Relaxed structures: ZnBiO3

One point defect at a time was put into ZnBiO3: O vacancy (site 5 of 6); Zn vacancy (site 3 of 4). The perfect cell has 40 atoms. Its lattice was held, and the atoms relaxed.

ZnBiO3 (P-1), relaxed in r2SCAN:
{"group": "P-1", "cell": {"a": 5.495, "b": 5.685, "c": 7.997, "alpha": 91.88, "beta": 90.44, "gamma": 93.77}, "sites": [["Bi", "2i", 0.0096, 0.4442, 0.2134], ["Bi", "2i", 0.4918, 0.9465, 0.2765], ["O", "2i", 0.1114, 0.9082, 0.7275], ["O", "2i", 0.1656, 0.6956, 0.0391], ["O", "2i", 0.1937, 0.6558, 0.3975], ["O", "2i", 0.2814, 0.2383, 0.0989], ["O", "2i", 0.3395, 0.4503, 0.7557], ["O", "2i", 0.3434, 0.1665, 0.4741], ["Zn", "1a", 0, 0, 0], ["Zn", "1b", 0, 0, 0.5], ["Zn", "1e", 0.5, 0.5, 0], ["Zn", "1h", 0.5, 0.5, 0.5]]}

ZnBiO3 (P-1), relaxed in PBEsol:
{"group": "P-1", "cell": {"a": 5.479, "b": 5.683, "c": 7.966, "alpha": 91.91, "beta": 90.69, "gamma": 93.53}, "sites": [["Bi", "2i", 0.0091, 0.4433, 0.2146], ["Bi", "2i", 0.4887, 0.9444, 0.275], ["O", "2i", 0.1124, 0.9113, 0.7301], ["O", "2i", 0.1678, 0.6946, 0.0401], ["O", "2i", 0.1932, 0.6585, 0.4002], ["O", "2i", 0.2829, 0.2346, 0.0983], ["O", "2i", 0.3408, 0.1677, 0.4736], ["O", "2i", 0.3435, 0.4498, 0.7558], ["Zn", "1a", 0, 0, 0], ["Zn", "1b", 0, 0, 0.5], ["Zn", "1e", 0.5, 0.5, 0], ["Zn", "1h", 0.5, 0.5, 0.5]]}

A neutral O vacancy (site 5 of 6) in ZnBiO3 (P-1), 40-atom cell, relaxed in r2SCAN:
39
Lattice="5.1076 5.6841 0.0436 5.8815 -5.6585 0.0507 -5.365 0.2535 -8.0386" pbc="T T T"
Zn 2.769 3.095 -7.772
O 1.022 -1.438 -7.668
O 0.866 4.268 -7.6
O 1.606 1.609 -7.301
O 2.006 -4.055 -7.174
Bi 0.017 2.746 -6.369
Bi 0.405 -2.975 -6.259
O 3.937 -2.291 -6.061
O 3.564 3.374 -5.954
O -0.574 0.772 -5.798
Bi -2.77 -0.103 -5.727
Bi 2.83 -0.126 -5.747
O 4.974 0.715 -5.74
O 1.363 -1.872 -4.8
O 0.923 3.815 -4.821
Zn 3.193 -2.745 -4.201
O 1.853 1.074 -4.218
O 2.246 -4.522 -4.043
Zn 2.629 2.947 -4.029
Zn -0.02 0.379 -3.918
O 3.701 -0.832 -3.774
Zn 5.453 0.338 -3.819
O 3.33 4.859 -3.695
O 4.232 1.98 -3.216
O 4.682 -3.634 -3.104
Bi 2.745 0.419 -2.217
O 6.137 -0.434 -2.065
O 0.618 -0.243 -2.134
Bi 8.347 0.229 -2.026
O 1.694 2.646 -1.928
Bi 5.363 3.185 -1.81
Bi 5.608 -2.472 -1.632
O 3.869 -1.51 -0.907
O 3.703 4.287 -0.857
O 4.461 1.723 -0.25
O 4.876 -3.97 -0.225
Zn 0.092 -0.01 -0.114
Zn 5.452 0.028 0.033
Zn 2.634 2.779 -0.023

A neutral O vacancy (site 5 of 6) in ZnBiO3 (P-1), 40-atom cell, relaxed in PBEsol:
39
Lattice="5.1045 5.6943 0.031 5.8534 -5.6466 0.0402 -5.3327 0.2453 -7.9957" pbc="T T T"
Zn 2.783 3.112 -7.76
O 1.063 -1.44 -7.63
O 0.91 4.258 -7.576
O 1.637 1.599 -7.289
O 2.012 -4.066 -7.15
Bi 0.036 2.734 -6.34
Bi 0.406 -2.974 -6.226
O 3.916 -2.282 -6.044
O 3.554 3.395 -5.936
O -0.561 0.743 -5.802
Bi -2.763 -0.121 -5.704
Bi 2.81 -0.123 -5.741
O 4.966 0.708 -5.749
O 1.358 -1.859 -4.758
O 0.933 3.824 -4.78
Zn 3.177 -2.738 -4.192
O 1.842 1.084 -4.207
O 2.223 -4.509 -4.023
Zn 2.632 2.955 -4.012
Zn -0.015 0.36 -3.908
O 3.71 -0.831 -3.764
Zn 5.442 0.351 -3.821
O 3.351 4.864 -3.683
O 4.238 1.983 -3.237
O 4.663 -3.631 -3.111
Bi 2.759 0.436 -2.204
O 6.129 -0.408 -2.066
O 0.63 -0.236 -2.112
Bi 8.338 0.277 -2.029
O 1.728 2.65 -1.928
Bi 5.361 3.205 -1.819
Bi 5.6 -2.455 -1.646
O 3.863 -1.465 -0.899
O 3.703 4.315 -0.846
O 4.451 1.736 -0.27
O 4.842 -3.951 -0.241
Zn 0.088 -0.012 -0.098
Zn 5.421 0.025 0.021
Zn 2.625 2.793 -0.026

A neutral Zn vacancy (site 3 of 4) in ZnBiO3 (P-1), 40-atom cell, relaxed in r2SCAN:
{"group": "P-1", "cell": {"a": 7.642, "b": 8.162, "c": 9.659, "alpha": 65.08, "beta": 67.34, "gamma": 88.05}, "sites": [["Bi", "2i", 0.0897, 0.5951, 0.2723], ["Bi", "2i", 0.1176, 0.1049, 0.2146], ["Bi", "2i", 0.3797, 0.3777, 0.7954], ["Bi", "2i", 0.4355, 0.917, 0.7241], ["O", "2i", 0.0115, 0.6773, 0.4708], ["O", "2i", 0.0145, 0.681, 0.7531], ["O", "2i", 0.0881, 0.2609, 0.9629], ["O", "2i", 0.166, 0.0269, 0.7306], ["O", "2i", 0.1816, 0.9218, 0.1082], ["O", "2i", 0.2279, 0.0257, 0.3967], ["O", "2i", 0.268, 0.4604, 0.6116], ["O", "2i", 0.2909, 0.5843, 0.8988], ["O", "2i", 0.3578, 0.4686, 0.2787], ["O", "2i", 0.4031, 0.255, 0.0427], ["O", "2i", 0.4766, 0.8266, 0.5344], ["O", "2i", 0.4779, 0.8149, 0.2699], ["Zn", "1a", 0, 0, 0], ["Zn", "1c", 0, 0.5, 0], ["Zn", "1e", 0.5, 0.5, 0], ["Zn", "2i", 0.2408, 0.7428, 0.5119], ["Zn", "2i", 0.2628, 0.2659, 0.5158]]}

A neutral Zn vacancy (site 3 of 4) in ZnBiO3 (P-1), 40-atom cell, relaxed in PBEsol:
{"group": "P-1", "cell": {"a": 7.647, "b": 8.133, "c": 9.614, "alpha": 114.9, "beta": 110.77, "gamma": 92.09}, "sites": [["Bi", "2i", 0.087, 0.1343, 0.7284], ["Bi", "2i", 0.1155, 0.6797, 0.7826], ["Bi", "2i", 0.3809, 0.8271, 0.2042], ["Bi", "2i", 0.4367, 0.3581, 0.274], ["O", "2i", 0.0107, 0.8504, 0.5288], ["O", "2i", 0.0164, 0.5694, 0.2467], ["O", "2i", 0.0865, 0.7754, 0.0365], ["O", "2i", 0.1645, 0.2407, 0.2685], ["O", "2i", 0.183, 0.9739, 0.8948], ["O", "2i", 0.2252, 0.5751, 0.5988], ["O", "2i", 0.2668, 0.9301, 0.3892], ["O", "2i", 0.29, 0.5168, 0.0994], ["O", "2i", 0.3571, 0.2582, 0.7254], ["O", "2i", 0.4035, 0.7025, 0.9546], ["O", "2i", 0.4719, 0.9153, 0.7295], ["O", "2i", 0.478, 0.6412, 0.4661], ["Zn", "1a", 0, 0, 0], ["Zn", "1c", 0, 0.5, 0], ["Zn", "1e", 0.5, 0.5, 0], ["Zn", "2i", 0.2425, 0.7466, 0.4885], ["Zn", "2i", 0.2627, 0.2199, 0.4854]]}
